Relaxed structures: WB

In WB, one W atom in 14 was replaced by Zr, Ag or Re. All runs used one cell of 28 atoms, in which the atoms and the lattice relaxed.

Zr substituting for W in WB (Cmcm), 1 in 14, relaxed in r2SCAN:
28
Lattice="-6.3728 0 -3.1 -4.779 -4.2541 3.0987 -4.779 4.2541 3.0987" pbc="T T T"
W -9.551 -1.231 -0.778
W -6.376 -1.219 -0.773
B -7.939 0.511 -0.795
B -4.783 0.528 -0.772
W -11.155 -3.015 0.764
W -7.962 -3.015 0.783
B -11.173 -0.54 0.772
B -7.944 -0.54 0.775
B -4.773 -0.529 0.769
B -1.589 -0.524 0.775
W -6.365 1.219 0.786
W -3.183 1.228 0.753
Zr -9.559 1.274 0.774
B -9.559 3.785 0.774
B -6.372 -3.725 2.324
W -6.372 -1.252 2.324
W -12.741 -1.219 2.32
W -9.567 -1.231 2.326
B -14.335 0.528 2.319
B -11.178 0.511 2.342
B -7.944 0.493 2.341
B -4.801 0.493 2.306
W -7.949 3.038 2.329
W -4.795 3.038 2.318
B -11.155 -0.524 3.872
B -7.971 -0.529 3.879
W -9.561 1.228 3.895
W -6.379 1.219 3.862

Zr substituting for W in WB (Cmcm), 1 in 14, relaxed in PBEsol:
28
Lattice="-6.3542 0 -3.0878 -4.7649 -4.2438 3.0863 -4.7649 4.2438 3.0863" pbc="T T T"
W -9.523 -1.228 -0.775
W -6.358 -1.218 -0.77
B -7.918 0.511 -0.79
B -4.769 0.527 -0.769
W -11.122 -3.007 0.761
W -7.939 -3.007 0.779
B -11.138 -0.537 0.769
B -7.923 -0.537 0.772
B -4.76 -0.529 0.766
B -1.585 -0.523 0.772
W -6.349 1.218 0.782
W -3.175 1.226 0.752
Zr -9.531 1.27 0.77
B -9.531 3.774 0.77
B -6.353 -3.716 2.314
W -12.704 -1.218 2.311
W -9.539 -1.228 2.316
W -6.353 -1.248 2.314
B -14.293 0.527 2.31
B -11.143 0.511 2.331
B -7.922 0.493 2.331
B -4.785 0.493 2.298
W -7.926 3.028 2.32
W -4.781 3.028 2.309
W -6.358 1.218 3.847
B -11.122 -0.523 3.857
B -7.947 -0.529 3.863
W -9.532 1.226 3.877

Zr substituting for W in WB (Cmcm), 1 in 14, relaxed in HSE06:
28
Lattice="-6.357 0 -3.0975 -4.7672 -4.235 3.0964 -4.7672 4.235 3.0964" pbc="T T T"
W -9.527 -1.225 -0.775
W -6.359 -1.214 -0.773
B -7.92 0.512 -0.793
B -4.772 0.528 -0.771
W -3.174 1.223 0.749
W -11.129 -3 0.761
W -7.941 -3 0.785
B -11.146 -0.539 0.772
B -7.924 -0.539 0.774
B -4.76 -0.528 0.768
B -1.585 -0.525 0.775
W -6.349 1.213 0.787
Zr -9.535 1.267 0.773
B -9.535 3.765 0.773
B -6.357 -3.71 2.322
W -12.711 -1.214 2.32
W -9.543 -1.225 2.321
W -6.357 -1.247 2.322
B -14.298 0.528 2.318
B -11.15 0.512 2.339
B -7.926 0.495 2.339
B -4.787 0.495 2.305
W -7.932 3.022 2.326
W -4.781 3.022 2.318
B -11.128 -0.525 3.869
B -7.953 -0.528 3.876
W -9.539 1.223 3.895
W -6.364 1.213 3.858

Ag substituting for W in WB (Cmcm), 1 in 14, relaxed in r2SCAN:
28
Lattice="-6.3762 0 -3.085 -4.7834 -4.2394 3.0877 -4.7834 4.2394 3.0877" pbc="T T T"
W -9.561 -1.218 -0.757
W -6.389 -1.217 -0.751
B -7.946 0.518 -0.792
B -4.788 0.5 -0.776
W -11.178 -3.017 0.737
W -7.953 -3.017 0.811
B -11.178 -0.525 0.781
B -7.953 -0.525 0.767
B -4.775 -0.531 0.771
B -1.602 -0.541 0.77
W -6.359 1.204 0.767
W -3.193 1.221 0.757
Ag -9.566 1.349 0.774
B -9.566 3.785 0.774
B -6.377 -3.739 2.316
W -12.742 -1.217 2.299
W -9.571 -1.218 2.304
W -6.377 -1.234 2.316
B -14.343 0.5 2.324
B -11.185 0.518 2.34
B -7.956 0.503 2.318
B -4.799 0.503 2.315
W -7.94 3.022 2.332
W -4.815 3.022 2.301
B -11.153 -0.541 3.863
B -7.98 -0.531 3.862
W -9.562 1.221 3.876
W -6.396 1.204 3.866

Ag substituting for W in WB (Cmcm), 1 in 14, relaxed in PBEsol:
28
Lattice="-6.3579 0 -3.0757 -4.7698 -4.2265 3.0785 -4.7698 4.2265 3.0785" pbc="T T T"
W -9.532 -1.215 -0.754
W -6.369 -1.215 -0.751
B -7.925 0.521 -0.788
B -4.775 0.5 -0.775
W -11.146 -3.006 0.735
W -7.93 -3.006 0.808
B -11.147 -0.525 0.779
B -7.93 -0.525 0.765
B -4.761 -0.531 0.769
B -1.597 -0.541 0.769
W -6.338 1.202 0.765
W -3.184 1.219 0.751
Ag -9.538 1.332 0.772
B -9.538 3.771 0.772
B -6.359 -3.728 2.31
W -12.707 -1.215 2.294
W -9.544 -1.215 2.298
W -6.359 -1.228 2.31
B -14.302 0.5 2.318
B -11.151 0.521 2.332
B -7.936 0.507 2.31
B -4.782 0.507 2.31
W -7.92 3.01 2.322
W -4.798 3.01 2.297
B -11.121 -0.541 3.851
B -7.958 -0.531 3.851
W -9.534 1.219 3.868
W -6.38 1.202 3.854

Ag substituting for W in WB (Cmcm), 1 in 14, relaxed in HSE06:
28
Lattice="-6.3603 0 -3.0825 -4.7714 -4.2249 3.0849 -4.7714 4.2249 3.0849" pbc="T T T"
W -9.537 -1.216 -0.758
B -7.925 0.519 -0.794
B -4.777 0.497 -0.776
W -6.37 -1.212 -0.749
W -11.152 -3.007 0.732
W -7.931 -3.007 0.814
B -11.151 -0.524 0.781
B -7.932 -0.524 0.765
B -4.762 -0.528 0.769
B -1.597 -0.541 0.769
W -6.344 1.2 0.765
W -3.184 1.219 0.752
Ag -9.542 1.339 0.773
B -9.542 3.772 0.773
B -6.361 -3.727 2.314
W -12.713 -1.212 2.294
W -9.547 -1.216 2.304
W -6.361 -1.228 2.314
B -14.306 0.497 2.322
B -11.159 0.519 2.34
B -7.937 0.503 2.317
B -4.786 0.503 2.311
W -7.919 3.011 2.33
W -4.804 3.011 2.298
B -11.125 -0.541 3.86
B -7.961 -0.528 3.859
W -9.539 1.219 3.876
W -6.378 1.2 3.864

Re substituting for W in WB (Cmcm), 1 in 14, relaxed in r2SCAN:
28
Lattice="-6.306 0 -3.0936 -4.729 -4.2322 3.0925 -4.729 4.2322 3.0925" pbc="T T T"
W -9.462 -1.231 -0.79
W -6.309 -1.22 -0.773
B -7.885 0.513 -0.774
B -4.728 0.519 -0.775
W -11.034 -3.009 0.777
W -7.883 -3.009 0.768
B -11.031 -0.534 0.777
B -7.886 -0.534 0.767
B -4.734 -0.51 0.773
B -1.577 -0.514 0.769
Re -9.458 1.176 0.772
W -6.313 1.23 0.765
W -3.152 1.232 0.792
B -9.458 3.711 0.772
B -6.305 -3.707 2.319
W -12.608 -1.22 2.318
W -9.455 -1.231 2.335
W -6.305 -1.211 2.319
B -14.189 0.519 2.32
B -11.032 0.513 2.319
B -7.884 0.523 2.32
B -4.726 0.523 2.318
W -7.883 3.016 2.327
W -4.728 3.016 2.311
W -9.459 1.232 3.846
B -11.034 -0.514 3.869
B -7.877 -0.51 3.865
W -6.298 1.23 3.873

Re substituting for W in WB (Cmcm), 1 in 14, relaxed in PBEsol:
28
Lattice="-6.2885 0 -3.0821 -4.716 -4.2257 3.0814 -4.716 4.2257 3.0814" pbc="T T T"
W -9.435 -1.231 -0.784
W -6.29 -1.219 -0.772
B -7.863 0.514 -0.77
B -4.715 0.52 -0.773
W -11.005 -3.001 0.773
W -7.86 -3.001 0.767
B -11.002 -0.532 0.774
B -7.863 -0.532 0.765
B -4.72 -0.511 0.77
B -1.573 -0.515 0.767
Re -9.432 1.179 0.77
W -6.293 1.229 0.763
W -3.144 1.23 0.786
B -9.432 3.708 0.77
B -6.288 -3.702 2.311
W -12.574 -1.219 2.311
W -9.429 -1.231 2.324
W -6.288 -1.211 2.311
B -14.15 0.52 2.312
B -11.001 0.514 2.31
B -7.863 0.523 2.311
B -4.713 0.523 2.311
W -7.862 3.008 2.316
W -4.714 3.008 2.306
W -9.432 1.23 3.835
B -11.003 -0.515 3.855
B -7.856 -0.511 3.852
W -6.283 1.229 3.858

Re substituting for W in WB (Cmcm), 1 in 14, relaxed in HSE06:
28
Lattice="-6.2881 0 -3.0924 -4.7149 -4.2168 3.09 -4.7149 4.2168 3.09" pbc="T T T"
W -9.437 -1.229 -0.799
W -6.291 -1.218 -0.771
B -7.863 0.509 -0.775
B -4.713 0.518 -0.775
W -11.001 -3 0.779
W -7.861 -3 0.762
B -10.996 -0.536 0.776
B -7.866 -0.536 0.765
B -4.723 -0.506 0.773
B -1.57 -0.513 0.768
Re -9.431 1.166 0.771
W -6.298 1.227 0.759
W -3.141 1.23 0.796
B -9.431 3.693 0.771
B -6.287 -3.688 2.317
W -12.571 -1.218 2.312
W -9.425 -1.229 2.341
W -6.287 -1.203 2.317
B -14.149 0.518 2.316
B -10.998 0.509 2.316
B -7.861 0.525 2.318
B -4.713 0.525 2.316
W -7.86 3.008 2.33
W -4.714 3.008 2.303
W -9.433 1.23 3.838
B -11.004 -0.513 3.865
B -7.851 -0.506 3.861
W -6.276 1.227 3.875
